Magnetic moments of Ho7Ni4In13 (P4/m)

The starting structure is that of Ca7Ni4Sn13 (P4/m), with Ca replaced by Ho, and Sn replaced by In.

Method
VASP relaxed the atoms and the lattice in PBE, with PBE PAW potentials (Ni_pv, In_d, Ho_3), a 520 eV cutoff, Gaussian smearing of 0.1 eV and 3×3×6 k-points along the computed cell's own vectors. The spins are collinear and spin–orbit coupling is left out, so no moment has an orbital part. An atom's moment is the part within a sphere round it, so the atoms' moments needn't add up to the cell's.

Computing times, on virtual CPUs of a shared server
Method | k-points | Work | Runs | Total CPU time
PBE (VASP) | 3×3×6 | 1 cell of 24 atoms, relaxed | 5 | 12 h
A total includes any relaxation, mostly from another method's geometry, and further runs for band edges, spin states, other properties or references, whose cells and meshes can differ.

The 4f electrons of Ho are frozen in the core, as in Ho³⁺, so no computed moment includes theirs. By Hund's rules the free ion has 10 μB, from spin and orbit together, and a crystal's field can lower that. The PBE formation energy is against the pure elements, each relaxed by the same method, and has no fitted corrections. In a test on known compounds, such values lay typically 0.05 eV per atom from measured enthalpies, and over 0.18 in one case of ten. It doesn't show whether the crystal is stable against other compounds.

Results
Property | Method and value
Net spin moment of the 24-atom cell, without the 4f electrons of Ho | PBE gives 0.00 μB
Formation energy | PBE gives −0.387 eV/atom
Volume | PBE gives 23.18 Å³ per atom

In PBE the state given has no atom with a moment of 0.1 μB or more, and no gap or one of under 0.1 eV. Its spins started with sizes of 1.5 μB on Ni. The crystal was first relaxed from a start with parallel spins, and two other patterns of signs were then tried at that geometry. Both ended with much the same moments as the first. An order that wasn't tried may lie lower. The relaxation kept the symmetry of the atoms and their starting spins. Any distortions of under 0.02 Å were then averaged out.

Structure
The crystal is tetragonal (P4/m). Its 24-atom cell in JSON:
{"lattice_angstrom": [[11.1964, 0.0, 0.0], [0.0, 11.1964, 0.0], [0.0, 0.0, 4.4377]], "species": ["Ni", "Ni", "Ni", "Ni", "In", "In", "In", "In", "In", "In", "In", "In", "In", "In", "In", "In", "In", "Ho", "Ho", "Ho", "Ho", "Ho", "Ho", "Ho"], "fractional": [[0.7948, 0.6244, 0.5], [0.3756, 0.7948, 0.5], [0.6244, 0.2052, 0.5], [0.2052, 0.3756, 0.5], [0.9999, 0.2813, 0.5], [0.0001, 0.7187, 0.5], [0.227, 0.6108, 0.5], [0.564, 0.3043, 0.0], [0.6957, 0.564, 0.0], [0.773, 0.3892, 0.5], [0.7187, 0.9999, 0.5], [0.0, 0.0, 0.5], [0.2813, 0.0001, 0.5], [0.436, 0.6957, 0.0], [0.6108, 0.773, 0.5], [0.3043, 0.436, 0.0], [0.3892, 0.227, 0.5], [0.8172, 0.1682, 0.0], [0.8318, 0.8172, 0.0], [0.1828, 0.8318, 0.0], [0.1682, 0.1828, 0.0], [0.5, 0.5, 0.5], [0.0, 0.5, 0.0], [0.5, 0.0, 0.0]]}

Spin moments in μB, without the 4f electrons of Ho, in the same order of atoms:
PBE: 0.00 0.00 0.00 0.00 0.00 0.00 0.00 0.00 0.00 0.00 0.00 0.00 0.00 0.00 0.00 0.00 0.00 0.00 0.00 0.00 0.00 0.00 0.00 0.00